Tetragonal Mn4Al3 from first principles

This crystal was modelled from Fe4Al3 (I4/mmm) by replacing Fe by Mn.

Method
VASP relaxed the cell in PBEsol, with PBE PAW potentials (Al, Mn_pv), a 500 eV cutoff, Gaussian smearing of 0.1 eV. That geometry also served for HLE17 (VASP). A copy was also relaxed with the machine-learned potential PET-OMat-S and r2SCAN (VASP).

Computing times, on virtual CPUs of a shared Intel Xeon server
Method | k-points | One run
PBEsol (VASP) | 12×12×12 | not given
r2SCAN (VASP) | 12×12×12 | not given
HLE17 (VASP) | 12×12×12 | not given
PET-OMat-S | n/a | under 1 s on 1 CPU
PBEsol+DMFT (w2dynamics) | 12×12×12 | 11 min on 8 CPUs
One run is the wall time to compute the 7-atom cell from scratch, at fixed geometry with those k-points, plus any analysis of its bands, orbitals and charges, which differs between methods. DMFT's k-points and times are for primitive cells, which can have fewer atoms, and one run covers its bands and all the iterations of its loop.

The properties listed below are for a state with no moment on Mn. The formation energy's elemental references include antiferromagnetic fcc Mn. HLE17 is the meta-GGA TPSS with its exchange raised by a quarter and its correlation halved, for band gaps. The density of states is a broadened average over interpolated bands, and can be 20% or more from the value at the Fermi level itself.

Properties
Property | PBEsol | PET-OMat-S | r2SCAN | HLE17
Formation energy (eV/atom) | −0.239 | −0.240 | 0.016 | n/a
Volume per atom (Å³) | 11.72 | 12.04 | 11.75 | n/a
Bulk modulus (GPa) | n/a | 157 | n/a | n/a
Density of states at E_F (states/eV per atom) | 0.74 | n/a | 0.78 | 0.89

It has no band gap in PBEsol, and the states at the Fermi level are mainly Mn d. Dynamical mean-field theory (PBEsol+DMFT in w2dynamics; U = 6 eV and J = 0.76 eV on Mn d) describes the paramagnet at 600 K. Such results depend on U and J. The paramagnet is a Fermi liquid. It has a mass enhancement of 1.5 and no large unscreened d moment.

Stability
At 0 K, PET-OMat-S finds no imaginary vibration in a supercell of 28 atoms.

Structure
The crystal is tetragonal (I4/mmm). Its primitive cell in fractional coordinates:
a, b, c = 2.814, 2.814, 10.547 Å; α, β, γ = 97.67°, 82.33°, 90°
Al 0 0 0
Al 0.2952 0.7048 0.4096
Al 0.7048 0.2952 0.5904
Mn 0.1374 0.8626 0.7252
Mn 0.8626 0.1374 0.2748
Mn 0.4266 0.5734 0.1467
Mn 0.5734 0.4266 0.8533